KYNi6O8 (R-3)

The starting structure is that of NaLuPd6O8 (Pm-3), with Pd replaced by Ni, Lu replaced by Y, and Na replaced by K.

VASP relaxed the atoms and the lattice in PBE+U, with PBE PAW potentials (O, K_sv, Ni_pv, Y_sv), a 520 eV cutoff, Gaussian smearing of 0.05 eV, U = 6.2 eV on Ni d and 4×4×4 k-points along the computed cell's own vectors. r2SCAN was run once at that geometry, with no U, from the same starting spins. The spins are collinear and spin–orbit coupling is left out, so no moment has an orbital part. An atom's moment is the part within a sphere round it, so the atoms' moments needn't add up to the cell's. In a test, such moments on V to Ni lay typically 0.2 to 0.4 μB from measured ordered moments. In a test, a search of spin orders like the one below ended with antiparallel spins for three in four known antiferromagnets, and with parallel ones for seven in eight ferromagnets.

Computing times, on virtual CPUs of a shared Intel Xeon server
Method | k-points | Work | Runs | Total CPU time
PBE+U (VASP) | 4×4×4 | 1 cell of 16 atoms, relaxed | 9 | 7.8 h
r2SCAN (VASP) | 4×4×4 | 1 cell of 16 atoms, fixed geometry | 1 | 52 min
A total includes any relaxation, mostly from another method's geometry, and further runs for band edges, spin states, other properties or references, whose cells and meshes can differ.

The PBE+U formation energy is against the pure elements, each relaxed by the same method but with no U on Ni. It includes the fitted corrections of Wang et al. (2021) that the Materials Project uses: −0.687 eV for each O and −2.541 eV for each Ni. In a test on known compounds, such values lay typically 0.05 eV per atom from measured enthalpies, and over 0.18 in one case of ten. It doesn't show whether the crystal is stable against other compounds.

The crystal is trigonal (R-3). Its 16-atom cell in JSON:
{"lattice_angstrom": [[5.7338, -0.0268, -0.0268], [-0.0268, 5.7338, -0.0268], [-0.0268, -0.0268, 5.7338]], "species": ["O", "O", "O", "O", "O", "O", "O", "O", "K", "Ni", "Ni", "Ni", "Ni", "Ni", "Ni", "Y"], "fractional": [[0.2478, 0.7601, 0.2273], [0.7601, 0.2273, 0.2478], [0.2273, 0.2478, 0.7601], [0.7634, 0.7634, 0.7634], [0.7522, 0.2399, 0.7727], [0.2399, 0.7727, 0.7522], [0.7727, 0.7522, 0.2399], [0.2366, 0.2366, 0.2366], [0.5, 0.5, 0.5], [0.7501, 0.4991, 0.0027], [0.4991, 0.0027, 0.7501], [0.0027, 0.7501, 0.4991], [0.5009, 0.9973, 0.2499], [0.9973, 0.2499, 0.5009], [0.2499, 0.5009, 0.9973], [0.0, 0.0, 0.0]]}

Spin moments in μB, in the same order of atoms:
PBE+U: −0.07 −0.07 −0.07 0.13 0.07 0.07 0.07 −0.13 0.00 1.75 1.75 1.75 −1.75 −1.75 −1.75 0.00
r2SCAN: −0.02 −0.02 −0.02 −0.01 0.01 0.01 0.01 0.00 0.00 −0.06 −0.06 −0.06 0.08 0.08 0.08 0.00

Property | Method and value
Net spin moment of the 16-atom cell | PBE+U gives 0.00 μB, r2SCAN gives 0.05 μB
Formation energy | PBE+U gives −1.369 eV/atom
Volume | PBE+U gives 11.78 Å³ per atom

In PBE+U the state given has antiparallel spins that cancel, and a gap at the computed k-points. Its spins started with sizes of 3 μB on Ni. The crystal was first relaxed from a start with parallel spins, and two other patterns of signs were then tried at that geometry. The lower lay 155 meV per atom of Ni below the first state, so it was relaxed in its turn and is the one given. The first had parallel spins, with a net moment of 10.98 μB for this cell. An order that wasn't tried may lie lower. The relaxation kept the symmetry of the atoms and their starting spins. Any distortions of under 0.02 Å were then averaged out. The crystal started in the space group Pm-3 and ended in R-3. That change may belong to this one state at 0 K, and need not be seen in a sample. r2SCAN reached another spin state than PBE+U did.